Relaxed structures: Ba4Mg5Y

The outermost plane of Ba on both faces of a (110) film of Ba4Mg5Y was replaced by Ca, Sr or La. The film has 40 atoms in its cell. They relaxed, at the in-plane lattice that an earlier step gave it.

A (110) film of Ba4Mg5Y, about 12 Å thick (on the ordered crystal's own axes), relaxed in PBEsol:
40
Lattice="21.5898 0 0 0 5.7796 0 0 0 21.6696" pbc="T T F"
Ba 8.536 2.89 6.116
Ba 13.053 2.89 6.116
Ba 3.937 2.89 6.246
Ba 17.653 2.89 6.246
Mg 1.624 0 6.749
Mg 6.344 0 6.724
Mg 15.246 0 6.724
Mg 19.966 0 6.749
Mg 10.795 0 6.793
Y 0 2.89 7.025
Mg 6.352 2.89 8.977
Mg 10.795 2.89 8.96
Mg 15.237 2.89 8.977
Ba 4.131 0 9.398
Ba 17.459 0 9.398
Y 0 0 9.497
Ba 8.562 0 9.514
Ba 13.028 0 9.514
Mg 1.862 2.89 9.48
Mg 19.728 2.89 9.48
Mg 1.862 0 12.189
Mg 19.728 0 12.189
Y 0 2.89 12.173
Ba 8.562 2.89 12.156
Ba 13.028 2.89 12.156
Ba 4.131 2.89 12.272
Ba 17.459 2.89 12.272
Mg 6.352 0 12.692
Mg 10.795 0 12.71
Mg 15.237 0 12.692
Y 0 0 14.645
Mg 1.624 2.89 14.921
Mg 6.344 2.89 14.945
Mg 10.795 2.89 14.877
Mg 15.246 2.89 14.945
Mg 19.966 2.89 14.921
Ba 3.937 0 15.423
Ba 17.653 0 15.423
Ba 8.536 0 15.553
Ba 13.053 0 15.553

A (110) film of Ba4Mg5Y, about 12 Å thick (on the ordered crystal's own axes), relaxed in r2SCAN:
40
Lattice="21.5898 0 0 0 5.7796 0 0 0 21.6696" pbc="T T F"
Ba 8.551 2.89 5.719
Ba 13.039 2.89 5.719
Ba 3.959 2.89 6.023
Ba 17.63 2.89 6.023
Mg 6.443 0 6.628
Mg 10.795 0 6.644
Mg 15.147 0 6.628
Mg 1.61 0 6.717
Mg 19.98 0 6.717
Y 0 2.89 6.963
Mg 10.795 2.89 8.607
Mg 6.487 2.89 8.698
Mg 15.102 2.89 8.698
Ba 4.227 0 9.369
Ba 17.363 0 9.369
Mg 1.892 2.89 9.43
Mg 19.698 2.89 9.43
Y 0 0 9.521
Ba 8.633 0 9.515
Ba 12.957 0 9.515
Y 0 2.89 12.149
Mg 1.892 0 12.24
Mg 19.698 0 12.24
Ba 8.633 2.89 12.155
Ba 12.957 2.89 12.155
Ba 4.227 2.89 12.301
Ba 17.363 2.89 12.301
Mg 6.487 0 12.971
Mg 15.102 0 12.971
Mg 10.795 0 13.062
Y 0 0 14.707
Mg 1.61 2.89 14.953
Mg 6.443 2.89 15.041
Mg 10.795 2.89 15.025
Mg 15.147 2.89 15.041
Mg 19.98 2.89 14.953
Ba 3.959 0 15.647
Ba 17.63 0 15.647
Ba 8.551 0 15.95
Ba 13.039 0 15.95

A (110) film of Ba4Mg5Y, about 12 Å thick (on the ordered crystal's own axes), with Ca for the outermost Ba, relaxed in PBEsol:
40
Lattice="21.5898 0 0 0 5.7796 0 0 0 22.4369" pbc="T T F"
Ca 8.612 2.89 6.947
Ca 12.977 2.89 6.947
Ca 3.901 2.89 7.04
Ca 17.689 2.89 7.04
Mg 1.735 0 7.136
Mg 6.349 0 7.138
Mg 15.24 0 7.138
Mg 19.855 0 7.136
Mg 10.795 0 7.197
Y 0 2.89 7.393
Mg 6.332 2.89 9.352
Mg 15.258 2.89 9.352
Mg 10.795 2.89 9.464
Y 0 0 9.84
Ba 4.136 0 9.804
Ba 17.454 0 9.804
Ba 8.536 0 9.883
Ba 13.054 0 9.883
Mg 1.829 2.89 9.872
Mg 19.761 2.89 9.872
Mg 1.829 0 12.565
Mg 19.761 0 12.565
Y 0 2.89 12.597
Ba 4.136 2.89 12.633
Ba 8.536 2.89 12.554
Ba 13.054 2.89 12.554
Ba 17.454 2.89 12.633
Mg 10.795 0 12.973
Mg 6.332 0 13.085
Mg 15.258 0 13.085
Y 0 0 15.044
Mg 10.795 2.89 15.24
Mg 1.735 2.89 15.301
Mg 6.349 2.89 15.299
Mg 15.24 2.89 15.299
Mg 19.855 2.89 15.301
Ca 3.901 0 15.397
Ca 17.689 0 15.397
Ca 8.612 0 15.49
Ca 12.977 0 15.49

A (110) film of Ba4Mg5Y, about 12 Å thick (on the ordered crystal's own axes), with Ca for the outermost Ba, relaxed in r2SCAN:
40
Lattice="21.5898 0 0 0 5.7796 0 0 0 22.4369" pbc="T T F"
Ca 8.609 2.89 6.714
Ca 12.981 2.89 6.714
Ca 3.919 2.89 6.898
Ca 17.671 2.89 6.898
Mg 6.382 0 7.048
Mg 15.208 0 7.048
Mg 1.728 0 7.07
Mg 10.795 0 7.092
Mg 19.862 0 7.07
Y 0 2.89 7.293
Mg 6.388 2.89 9.143
Mg 15.202 2.89 9.143
Mg 10.795 2.89 9.212
Y 0 0 9.847
Ba 4.179 0 9.794
Ba 17.41 0 9.794
Mg 1.833 2.89 9.806
Mg 19.756 2.89 9.806
Ba 8.556 0 9.886
Ba 13.034 0 9.886
Mg 1.833 0 12.631
Mg 19.756 0 12.631
Y 0 2.89 12.59
Ba 4.179 2.89 12.643
Ba 8.556 2.89 12.55
Ba 13.034 2.89 12.55
Ba 17.41 2.89 12.643
Mg 10.795 0 13.225
Mg 6.388 0 13.294
Mg 15.202 0 13.294
Y 0 0 15.144
Mg 10.795 2.89 15.345
Mg 1.728 2.89 15.367
Mg 6.382 2.89 15.389
Mg 15.208 2.89 15.389
Mg 19.862 2.89 15.367
Ca 3.919 0 15.539
Ca 17.671 0 15.539
Ca 8.609 0 15.723
Ca 12.981 0 15.723

A (110) film of Ba4Mg5Y, about 12 Å thick (on the ordered crystal's own axes), with Sr for the outermost Ba, relaxed in PBEsol:
40
Lattice="21.5898 0 0 0 5.7796 0 0 0 22.4369" pbc="T T F"
Sr 8.559 2.89 6.731
Sr 13.031 2.89 6.731
Sr 3.938 2.89 6.808
Sr 17.652 2.89 6.808
Mg 1.659 0 7.114
Mg 6.334 0 7.105
Mg 15.256 0 7.105
Mg 19.931 0 7.114
Mg 10.795 0 7.18
Y 0 2.89 7.401
Mg 6.326 2.89 9.407
Mg 10.795 2.89 9.435
Mg 15.264 2.89 9.407
Ba 4.118 0 9.777
Ba 17.472 0 9.777
Y 0 0 9.855
Ba 8.54 0 9.872
Ba 13.049 0 9.872
Mg 1.844 2.89 9.868
Mg 19.745 2.89 9.868
Mg 1.844 0 12.569
Mg 19.745 0 12.569
Y 0 2.89 12.581
Ba 8.54 2.89 12.565
Ba 13.049 2.89 12.565
Ba 4.118 2.89 12.66
Ba 17.472 2.89 12.66
Mg 6.326 0 13.03
Mg 10.795 0 13.002
Mg 15.264 0 13.03
Y 0 0 15.036
Mg 1.659 2.89 15.323
Mg 6.334 2.89 15.332
Mg 10.795 2.89 15.257
Mg 15.256 2.89 15.332
Mg 19.931 2.89 15.323
Sr 3.938 0 15.629
Sr 17.652 0 15.629
Sr 8.559 0 15.706
Sr 13.031 0 15.706

A (110) film of Ba4Mg5Y, about 12 Å thick (on the ordered crystal's own axes), with Sr for the outermost Ba, relaxed in r2SCAN:
40
Lattice="21.5898 0 0 0 5.7796 0 0 0 22.4369" pbc="T T F"
Sr 8.566 2.89 6.437
Sr 13.024 2.89 6.437
Sr 3.954 2.89 6.641
Sr 17.636 2.89 6.641
Mg 6.386 0 7.027
Mg 15.204 0 7.027
Mg 1.649 0 7.064
Mg 10.795 0 7.063
Mg 19.941 0 7.064
Y 0 2.89 7.314
Mg 10.795 2.89 9.135
Mg 6.411 2.89 9.163
Mg 15.179 2.89 9.163
Ba 4.182 0 9.766
Ba 17.407 0 9.766
Mg 1.855 2.89 9.806
Mg 19.735 2.89 9.806
Y 0 0 9.871
Ba 8.584 0 9.878
Ba 13.006 0 9.878
Mg 1.855 0 12.631
Mg 19.735 0 12.631
Y 0 2.89 12.566
Ba 8.584 2.89 12.559
Ba 13.006 2.89 12.559
Ba 4.182 2.89 12.671
Ba 17.407 2.89 12.671
Mg 6.411 0 13.274
Mg 10.795 0 13.302
Mg 15.179 0 13.274
Y 0 0 15.123
Mg 1.649 2.89 15.373
Mg 6.386 2.89 15.41
Mg 10.795 2.89 15.374
Mg 15.204 2.89 15.41
Mg 19.941 2.89 15.373
Sr 3.954 0 15.796
Sr 17.636 0 15.796
Sr 8.566 0 16
Sr 13.024 0 16

A (110) film of Ba4Mg5Y, about 12 Å thick (on the ordered crystal's own axes), with La for the outermost Ba, relaxed in PBEsol:
40
Lattice="21.5898 0 0 0 5.7796 0 0 0 22.4369" pbc="T T F"
Mg 1.838 0 6.968
Mg 6.303 0 7.024
Mg 10.795 0 6.957
Mg 15.286 0 7.024
Mg 19.751 0 6.968
La 8.646 2.89 7.094
La 12.943 2.89 7.094
La 3.949 2.89 7.284
La 17.641 2.89 7.284
Y 0 2.89 7.359
Y 0 0 9.624
Mg 6.372 2.89 9.551
Mg 10.795 2.89 9.633
Mg 15.218 2.89 9.551
Ba 4.082 0 9.761
Ba 8.578 0 9.765
Ba 13.012 0 9.765
Ba 17.508 0 9.761
Mg 1.725 2.89 9.97
Mg 19.865 2.89 9.97
Mg 1.725 0 12.467
Mg 19.865 0 12.467
Ba 4.082 2.89 12.675
Ba 8.578 2.89 12.672
Ba 13.012 2.89 12.672
Ba 17.508 2.89 12.675
Mg 10.795 0 12.804
Y 0 2.89 12.813
Mg 6.372 0 12.886
Mg 15.218 0 12.886
Y 0 0 15.078
La 3.949 0 15.153
La 17.641 0 15.153
La 8.646 0 15.342
La 12.943 0 15.342
Mg 6.303 2.89 15.413
Mg 15.286 2.89 15.413
Mg 1.838 2.89 15.469
Mg 10.795 2.89 15.48
Mg 19.751 2.89 15.469

A (110) film of Ba4Mg5Y, about 12 Å thick (on the ordered crystal's own axes), with La for the outermost Ba, relaxed in r2SCAN:
40
Lattice="21.5898 0 0 0 5.7796 0 0 0 22.4369" pbc="T T F"
Mg 1.819 0 6.867
Mg 10.795 0 6.885
Mg 19.771 0 6.867
La 8.644 2.89 6.862
La 12.946 2.89 6.862
Mg 6.309 0 6.953
Mg 15.281 0 6.953
La 3.924 2.89 7.143
La 17.666 2.89 7.143
Y 0 2.89 7.261
Mg 6.403 2.89 9.34
Mg 15.187 2.89 9.34
Mg 10.795 2.89 9.412
Y 0 0 9.6
Ba 4.104 0 9.76
Ba 8.587 0 9.796
Ba 13.003 0 9.796
Ba 17.486 0 9.76
Mg 1.701 2.89 9.936
Mg 19.888 2.89 9.936
Mg 1.701 0 12.501
Mg 19.888 0 12.501
Ba 8.587 2.89 12.641
Ba 13.003 2.89 12.641
Ba 4.104 2.89 12.677
Ba 17.486 2.89 12.677
Y 0 2.89 12.837
Mg 10.795 0 13.025
Mg 6.403 0 13.097
Mg 15.187 0 13.097
Y 0 0 15.176
La 3.924 0 15.294
La 17.666 0 15.294
Mg 6.309 2.89 15.484
Mg 15.281 2.89 15.484
La 8.644 0 15.575
La 12.946 0 15.575
Mg 1.819 2.89 15.57
Mg 10.795 2.89 15.552
Mg 19.771 2.89 15.57
